Relaxed structures: Ba2SrTi3O9

In Ba2SrTi3O9, every Ti atom was replaced by Zr or Hf. Each began in the structure of Ba2SrTi3O9, and the atoms and the lattice relaxed within its symmetry.

Ba2SrTi3O9 (Amm2), relaxed in PBE (VASP):
{"group": "Amm2", "cell": {"a": 3.964, "b": 17.121, "c": 5.752}, "sites": [["Ba", "4d", 0, 0.1671, 0.1615], ["O", "2a", 0, 0, 0.1847], ["O", "4d", 0, 0.1635, 0.681], ["O", "4e", 0.5, 0.0808, 0.9292], ["O", "4e", 0.5, 0.0824, 0.4363], ["O", "4e", 0.5, 0.2469, 0.4342], ["Sr", "2a", 0, 0, 0.6497], ["Ti", "2b", 0.5, 0, 0.145], ["Ti", "4e", 0.5, 0.1643, 0.6483]]}

Ba2SrHf3O9 (Cmmm), relaxed in PBE (VASP):
{"group": "Cmmm", "cell": {"a": 5.906, "b": 17.705, "c": 4.175}, "sites": [["Ba", "4i", 0, 0.1663, 0], ["Hf", "2d", 0, 0, 0.5], ["Hf", "4j", 0, 0.3344, 0.5], ["O", "2a", 0, 0, 0], ["O", "4f", 0.25, 0.25, 0.5], ["O", "4i", 0, 0.3361, 0], ["O", "8q", 0.2476, 0.4178, 0.5], ["Sr", "2b", 0, 0.5, 0]]}

Ba2SrHf3O9 (Amm2), held on the lattice of Ba2SrTi3O9, relaxed in PBE (VASP):
{"group": "Amm2", "cell": {"a": 3.964, "b": 17.121, "c": 5.751}, "sites": [["Ba", "4d", 0, 0.166, 0.1702], ["Hf", "2b", 0.5, 0, 0.169], ["Hf", "4e", 0.5, 0.1658, 0.6699], ["O", "2a", 0, 0, 0.1805], ["O", "4d", 0, 0.1627, 0.6723], ["O", "4e", 0.5, 0.0816, 0.9165], ["O", "4e", 0.5, 0.0821, 0.4233], ["O", "4e", 0.5, 0.2499, 0.9208], ["Sr", "2a", 0, 0, 0.6648]]}
